Computed properties of Rb2InGaS4 (P2/m)

This crystal was modelled from Rb2YScS4 (P2/m) by replacing Y by In, then replacing Sc by Ga.

Method
Our DFT code relaxed the cell in r2SCAN, with our DFT code's soft PAW datasets, plane waves to 500 eV, Gaussian smearing of 0.02 eV. That geometry also served for the hybrid HSE06 (our DFT code). A copy was also relaxed with PBEsol (our DFT code).

Computing times, on virtual CPUs of a shared AMD EPYC server
Method | k-points | One run
r2SCAN (our DFT code) | 4×6×3 | 47 s on 1 CPU
PBEsol (our DFT code) | 4×6×3 | 31 s on 1 CPU
SCAN (VASP) | 4×6×3 | not given
HSE06 (our DFT code) | 2×4×2 | 43 s on 1 CPU
Hartree-Fock+SOC (our DFT code) | 2×4×2 | 7.8 min on 2 CPUs
One run is the wall time to compute the 8-atom cell from scratch, at fixed geometry with those k-points, plus any analysis of its bands, orbitals and charges, which differs between methods.

The formation energy's elemental references include the S8 molecule.

Structure
Monoclinic, P2/m (No. 10), with a = 6.608 Å, b = 3.828 Å, c = 7.892 Å, β = 106.1°
S 2m (0.242, 0, 0.682), 2n (0.285, 1/2, 0.322)
Ga 1g (1/2, 0, 1/2)
Rb 1a (0, 0, 0), 1e (1/2, 1/2, 0)
In 1f (0, 1/2, 1/2)

Stability
At 0 K, r2SCAN finds no imaginary vibration at the zone centre, though the machine-learned potential SevenNet-l3i5 finds it unstable, with imaginary vibration at the zone centre (down to 50i cm⁻¹).

Properties
Property | Method and value
Band gap (eV) | r2SCAN gives 1.92, HSE06 gives 2.43, PBEsol gives 1.46
Formation energy (eV/atom) | r2SCAN gives −1.032, PBEsol gives −0.874
Volume per atom (Å³) | r2SCAN gives 23.98, PBEsol gives 23.42
Mean static permittivity | r2SCAN gives 17.5, PBEsol gives 16.4
Bulk modulus (GPa) | PBEsol gives 50
Harmonic-mean electron mass (m_e) | r2SCAN gives 0.296, PBEsol gives 0.253

In r2SCAN the gap is indirect; the valence edge is mainly S p; the conduction edge is mainly Ga s, Rb s and S p. Hartree-Fock typically makes a semiconductor's gap 5.9 eV too wide. Hartree-Fock+SOC in our DFT code disagrees on the band gap, giving 8.60 eV.